Relaxed structures: GeBiSbTe4

In a sheet of GeBiSbTe4, every Bi atom was replaced by Sc, Ga, Y or In. Each began in the structure of GeBiSbTe4, and the atoms and the in-plane lattice relaxed within its symmetry.

A sheet of GeScSbTe4, relaxed in PBE (GPAW):
7
Lattice="4.2356 0 0 -2.1178 3.6681 0 0 0 23.6573" pbc="T T F"
Te 0 0 6.366
Sb 2.118 1.223 8.077
Te 0 2.445 10.133
Ge 0 0 11.804
Te 2.118 1.223 13.601
Sc 0 2.445 15.495
Te 0 0 16.968

A sheet of GeGaSbTe4, unstable to distortion according to a learned potential, relaxed in PBE (GPAW):
7
Lattice="4.1959 0 0 -2.0979 3.6337 0 0 0 23.5089" pbc="T T F"
Te 0 0 6.286
Sb 2.098 1.211 8.032
Te 0 2.422 10.087
Ge 0 0 11.817
Te 2.098 1.211 13.509
Ga 0 2.422 15.431
Te 0 0 16.769

A sheet of GeYSbTe4, relaxed in PBE (GPAW):
7
Lattice="4.3177 0 0 -2.1588 3.7392 0 0 0 23.8412" pbc="T T F"
Te 0 0 6.475
Sb 2.159 1.246 8.15
Te 0 2.493 10.171
Ge 0 0 11.819
Te 2.159 1.246 13.583
Y 0 2.493 15.636
Te 0 0 17.249

A sheet of GeInSbTe4, unstable to distortion according to a learned potential, relaxed in PBE (GPAW):
7
Lattice="4.2847 0 0 -2.1424 3.7107 0 0 0 23.7226" pbc="T T F"
Te 0 0 6.424
Sb 2.142 1.237 8.129
Te 0 2.474 10.151
Ge 0 0 11.84
Te 2.142 1.237 13.529
In 0 2.474 15.556
Te 0 0 17.043

A sheet of GeInSbTe4, held on the lattice of GeBiSbTe4, relaxed in PBE (GPAW):
7
Lattice="4.3239 0 0 -2.1619 3.7446 0 0 0 23.9431" pbc="T T F"
Te 0 0 6.58
Sb 2.162 1.248 8.267
Te 0 2.496 10.272
Ge 0 0 11.947
Te 2.162 1.248 13.62
In 0 2.496 15.64
Te 0 0 17.107
